Orthorhombic Ir2Ni12CuAg from first principles

Ir2Ni12CuAg was built from IrNi6Cu (Fmmm) by replacing 50% of the Cu by Ag in an ordered pattern.

r2SCAN: meta-GGA DFT (VASP), gave the structure
PBEsol: plane-wave DFT (VASP), relaxed for itself
MACE-MPA-0: machine-learned potential, relaxed for itself

Computing times, on virtual CPUs of a shared AMD EPYC server
Method | k-points | One run
r2SCAN (VASP) | 6×5×5 | not given
r2SCAN (GPAW) | 6×5×5 | 37 min on 8 CPUs
PBEsol (VASP) | 6×5×5 | not given
MACE-MPA-0 | n/a | under 1 s on 1 CPU
PBEsol+DMFT (w2dynamics) | 6×6×6 | not given
One run is the wall time to compute the 16-atom cell from scratch, at fixed geometry with those k-points, plus any analysis of its bands, orbitals and charges, which differs between methods. DMFT's k-points and times are for primitive cells, which can have fewer atoms, and one run covers its bands and all the iterations of its loop.

r2SCAN tends to overstate a metal's moments. The density of states is a broadened average over interpolated bands, and can be 20% or more from the value at the Fermi level itself. The spins were started parallel, and another order may lie lower.

The crystal is orthorhombic (Cmmm). Its primitive cell in extended XYZ format, in Å:
16
Lattice="5.1603 0 0 0 3.5256 -5.0994 0 3.5256 5.0994" pbc="T T T"
Ni 2.58 3.526 2.51
Ni 0 3.526 -2.576
Ni 2.58 3.526 -2.51
Ni 0 3.526 2.576
Ni 1.257 1.804 1.339
Ni 3.904 5.248 1.339
Ni 3.904 5.248 -1.339
Ni 1.257 1.804 -1.339
Ni 1.257 5.248 -1.339
Ni 3.904 1.804 -1.339
Ni 3.904 1.804 1.339
Ni 1.257 5.248 1.339
Ag 2.58 0 0
Cu 0 3.526 0
Ir 0 0 0
Ir 2.58 3.526 0

At 0 K, MACE-MPA-0 finds no imaginary vibration in a supercell of 32 atoms. In r2SCAN it is unstable against its elements.

Property | Method and value
Formation energy (eV/atom) | r2SCAN gives 0.090, PBEsol gives 0.091, MACE-MPA-0 gives 0.094
Spin moment per atom (μB) | r2SCAN gives 0.64, PBEsol gives 0.44
Volume per atom (Å³) | r2SCAN gives 11.60, PBEsol gives 11.36, MACE-MPA-0 gives 11.93
Bulk modulus (GPa) | MACE-MPA-0 gives 206
Density of states within 0.4 eV of E_F (states/eV per atom) | r2SCAN gives 1.08, PBEsol gives 1.55

It has no band gap in r2SCAN, and the states at the Fermi level are mainly Ni d. Dynamical mean-field theory (PBEsol+DMFT in w2dynamics; U = 8.5 eV and J = 0.93 eV on Ni d) describes the paramagnet at 600 K. Such results depend on U and J. The paramagnet is a Fermi liquid. It has a mass enhancement of 1.9 and no large unscreened d moment.